Crystal record: PbMgSSe (P-6m2)

PbMgSSe was modelled from PbCdSSe (P-6m2; itself made from InSe by substitution) by replacing Cd by Mg.

Structure relaxed by PBE+D3(BJ) in the program VASP. Also run on that structure: LDA (GPAW).

Computing times, on virtual CPUs of a shared server
Method | k-points | One run
PBE+D3(BJ) (VASP) | 9×9×3 | not given
LDA (GPAW) | 9×9×3 | 3 min on 2 CPUs
One run is the wall time to compute the 8-atom cell from scratch, at fixed geometry with those k-points, plus any analysis of its bands, orbitals and charges, which differs between methods.

A machine-learned potential finds that this structure, once disturbed, distorts and gains at least 265 meV per atom. Spin-orbit coupling is left out of the properties listed below, though the crystal holds Pb. The formation energy's elemental references include the S8 molecule.

Property | PBE+D3(BJ) | LDA
Band gap (eV) | 1.01 | 0.85
Formation energy (eV/atom) | −0.685 | n/a
Volume per atom (Å³) | 31.77 | n/a
Harmonic-mean electron mass (m_e) | 0.387 | n/a
Harmonic-mean hole mass (m_e) | 0.57 | n/a

In PBE+D3(BJ) the gap is indirect; the valence edge is mainly S p and Pb s.

The crystal is hexagonal (P-6m2). Its primitive cell in fractional coordinates:
a, b, c = 4.697, 4.697, 13.305 Å; α, β, γ = 90°, 90°, 120°
S 0 0 0.3511
S 0 0 0.6489
Se 0.3333 0.6667 0.8575
Se 0.3333 0.6667 0.1425
Mg 0 0 0.1691
Mg 0 0 0.8309
Pb 0.3333 0.6667 0.6356
Pb 0.3333 0.6667 0.3644

Mg has 1 S at 2.42 and 3 Se at 2.73 Å; Pb has 3 S at 2.72 and 1 Se at 2.95 Å.